Relaxed structures: C10H14O4Pt

Hydrostatic pressure was applied to C10H14O4Pt. The atoms and the lattice relaxed at each pressure.

C10H14O4Pt (P-1), at 1.5 GPa, relaxed in HSE06+D3 (VASP):
{"group": "P-1", "cell": {"a": 5.514, "b": 6.721, "c": 7.716, "alpha": 83.27, "beta": 69.8, "gamma": 66.97}, "sites": [["C", "2i", 0.166, 0.4092, 0.2703], ["C", "2i", 0.3688, 0.8165, 0.2142], ["C", "2i", 0.4182, 0.295, 0.9412], ["C", "2i", 0.4263, 0.2893, 0.12], ["C", "2i", 0.4269, 0.7953, 0.3917], ["H", "2i", 0.0226, 0.3251, 0.2995], ["H", "2i", 0.0644, 0.5731, 0.2293], ["H", "2i", 0.2138, 0.4142, 0.3944], ["H", "2i", 0.2225, 0.3957, 0.9216], ["H", "2i", 0.2381, 0.8714, 0.5061], ["H", "2i", 0.4266, 0.1279, 0.6202], ["H", "2i", 0.4745, 0.3748, 0.5803], ["O", "2i", 0.121, 0.9415, 0.2207], ["O", "2i", 0.3623, 0.8156, 0.8279], ["Pt", "1a", 0, 0, 0]]}

C10H14O4Pt (P-1), at 1.5 GPa, relaxed in r2SCAN+D3(BJ) (our DFT code):
{"group": "P-1", "cell": {"a": 5.496, "b": 6.588, "c": 7.729, "alpha": 83.13, "beta": 69.92, "gamma": 67.01}, "sites": [["C", "2i", 0.1644, 0.4134, 0.2711], ["C", "2i", 0.3716, 0.8188, 0.2125], ["C", "2i", 0.4161, 0.2929, 0.9436], ["C", "2i", 0.4254, 0.2901, 0.1217], ["C", "2i", 0.4332, 0.7957, 0.3891], ["H", "2i", 0.0198, 0.328, 0.301], ["H", "2i", 0.0628, 0.5801, 0.2286], ["H", "2i", 0.2125, 0.4199, 0.3947], ["H", "2i", 0.2184, 0.3935, 0.9246], ["H", "2i", 0.2449, 0.8709, 0.504], ["H", "2i", 0.4204, 0.1251, 0.623], ["H", "2i", 0.4652, 0.3781, 0.5847], ["O", "2i", 0.1213, 0.9448, 0.2209], ["O", "2i", 0.3617, 0.8139, 0.8257], ["Pt", "1a", 0, 0, 0]]}
